AlIn2Te2S2 (Cm)

AlIn2Te2S2 was modelled from Sc3Te2S2 (C2/m) by replacing 66.7% of the Sc by In in an ordered pattern, then replacing Sc by Al.

The DFT code relaxed the cell in r2SCAN, with the DFT code's soft PAW datasets, plane waves to 500 eV, Gaussian smearing of 0.1 eV. A copy was also relaxed with the hybrid HSE06 and PBEsol.

Computing times, on virtual CPUs of a shared AMD EPYC server
Method | k-points | One run
r2SCAN | 11×11×6 | 2.4 min on 2 CPUs
PBEsol | 11×11×6 | 2.6 min on 1 CPU
HSE06 | 9×9×5 | 84 s on 8 CPUs
HISS | 9×9×5 | 1.7 min on 8 CPUs
One run is the wall time to compute the 7-atom cell from scratch, at fixed geometry with those k-points, plus any analysis of its bands, orbitals and charges, which differs between methods.

A machine-learned potential finds that this structure, once disturbed, distorts and gains at least 42 meV per atom. The formation energy's elemental references include the S8 molecule. HSE06 tends to make a metal's bands too wide and its moments too large, so a GGA is often nearer to measurement. The density of states is a broadened average over interpolated bands, and can be 20% or more from the value at the Fermi level itself.

Property | Method and value
Formation energy (eV/atom) | r2SCAN gives −0.573, HSE06 gives −0.511, PBEsol gives −0.464
Volume per atom (Å³) | r2SCAN gives 25.51, HSE06 gives 25.40, PBEsol gives 24.57
Density of states at E_F (states/eV per atom) | r2SCAN gives 0.26, HSE06 gives 0.24, PBEsol gives 0.30
Highest phonon at Γ (cm⁻¹) | r2SCAN gives 308, PBEsol gives 305

It has no band gap in r2SCAN, and the states at the Fermi level are mainly Te p and In s. It has none in HSE06 or HISS either.

At 0 K, r2SCAN finds a vibration that is very soft or unstable, though PBEsol finds no imaginary vibration at the zone centre.

The crystal is monoclinic (Cm). Its primitive cell in fractional coordinates:
a, b, c = 6.94, 6.94, 6.921 Å; α, β, γ = 96.89°, 96.89°, 32.69°
S 0.36 0.36 0.0891
S 0.6483 0.6483 0.878
In 0.0016 0.0016 0.9999
In 0.7438 0.7438 0.2351
Al 0.2578 0.2578 0.7816
Te 0.1186 0.1186 0.3932
Te 0.8699 0.8699 0.6231